Relaxed structures: YB6

In YB6, every Y atom was replaced by Si, Gd or Lu. Each began in the structure of YB6, and the atoms and the lattice relaxed within its symmetry.

YB6 (Pm-3m), relaxed in rev-vdW-DF2 (CP2K):
{"group": "Pm-3m", "cell": {"a": 4.088}, "sites": [["B", "6f", 0.1985, 0.5, 0.5], ["Y", "1a", 0, 0, 0]]}

SiB6 (Pm-3m), unstable to distortion according to a learned potential, relaxed in PBEsol (our DFT code):
{"group": "Pm-3m", "cell": {"a": 4.113}, "sites": [["B", "6f", 0.2001, 0.5, 0.5], ["Si", "1a", 0, 0, 0]]}

SiB6 (Pm-3m), unstable to distortion according to a learned potential, relaxed in LDA (Quantum ESPRESSO):
{"group": "Pm-3m", "cell": {"a": 4.087}, "sites": [["B", "6f", 0.2004, 0.5, 0.5], ["Si", "1a", 0, 0, 0]]}

SiB6 (Pm-3m), unstable to distortion according to a learned potential, relaxed in HSE06 (our DFT code):
{"group": "Pm-3m", "cell": {"a": 4.114}, "sites": [["B", "6f", 0.2006, 0.5, 0.5], ["Si", "1a", 0, 0, 0]]}

GdB6 (Pm-3m), spin-polarized, relaxed in r2SCAN (VASP):
{"group": "Pm-3m", "cell": {"a": 4.101}, "sites": [["B", "6f", 0.199, 0.5, 0.5], ["Gd", "1a", 0, 0, 0]]}

GdB6 (Pm-3m), spin-polarized, relaxed in HSE06 (our DFT code):
{"group": "Pm-3m", "cell": {"a": 4.093}, "sites": [["B", "6f", 0.1994, 0.5, 0.5], ["Gd", "1a", 0, 0, 0]]}

LuB6 (Pm-3m), unstable to distortion according to a learned potential, relaxed in HSE06 (our DFT code):
{"group": "Pm-3m", "cell": {"a": 4.066}, "sites": [["B", "6f", 0.1988, 0.5, 0.5], ["Lu", "1a", 0, 0, 0]]}

LuB6 (Pm-3m), unstable to distortion according to a learned potential, relaxed in rev-vdW-DF2 (CP2K):
{"group": "Pm-3m", "cell": {"a": 4.063}, "sites": [["B", "6f", 0.1979, 0.5, 0.5], ["Lu", "1a", 0, 0, 0]]}
